Relaxed structures: CdSnO3

In CdSnO3, a fraction x of the Cd atoms was replaced by Sr. Every composition used one cell of 10 atoms with 2 of these sites, and the atoms and the lattice relaxed.

CdSnO3 (R-3), relaxed in vdW-DF2 (VASP):
{"group": "R-3", "cell": {"a": 5.66, "c": 15.496}, "sites": [["Cd", "6c", 0, 0, 0.1329], ["O", "18f", 0.021, 0.3848, 0.9237], ["Sn", "6c", 0, 0, 0.3467]]}

CdSnO3 (R-3), relaxed in LDA (GPAW):
{"group": "R-3", "cell": {"a": 5.42, "c": 14.717}, "sites": [["Cd", "6c", 0, 0, 0.1335], ["O", "18f", 0.0217, 0.6372, 0.9226], ["Sn", "6c", 0, 0, 0.3467]]}

SrCdSn2O6 (R3), relaxed in r2SCAN (VASP):
{"group": "R3", "cell": {"a": 5.557, "c": 15.601}, "sites": [["Cd", "3a", 0, 0, 0.1362], ["O", "9b", 0.0177, 0.6034, 0.9244], ["O", "9b", 0.0421, 0.35, 0.4071], ["Sn", "3a", 0, 0, 0.3443], ["Sn", "3a", 0, 0, 0.6565], ["Sr", "3a", 0, 0, 0.8684]]}

SrCdSn2O6 (R3), relaxed in vdW-DF2 (VASP):
{"group": "R3", "cell": {"a": 5.719, "c": 16.044}, "sites": [["Cd", "3a", 0, 0, 0.8669], ["O", "9b", 0.0173, 0.3777, 0.9254], ["O", "9b", 0.074, 0.722, 0.4078], ["Sn", "3a", 0, 0, 0.3449], ["Sn", "3a", 0, 0, 0.6552], ["Sr", "3a", 0, 0, 0.1334]]}

SrCdSn2O6 (R3), relaxed in LDA (GPAW):
{"group": "R3", "cell": {"a": 5.485, "c": 15.287}, "sites": [["Cd", "3a", 0, 0, 0.1362], ["O", "9b", 0.0189, 0.6032, 0.9235], ["O", "9b", 0.041, 0.3511, 0.408], ["Sn", "3a", 0, 0, 0.3451], ["Sn", "3a", 0, 0, 0.6559], ["Sr", "3a", 0, 0, 0.8684]]}

SrSnO3 (R-3), relaxed in r2SCAN (VASP):
{"group": "R-3", "cell": {"a": 5.621, "c": 16.222}, "sites": [["O", "18f", 0.0144, 0.6123, 0.9272], ["Sn", "6c", 0, 0, 0.3422], ["Sr", "6c", 0, 0, 0.1338]]}
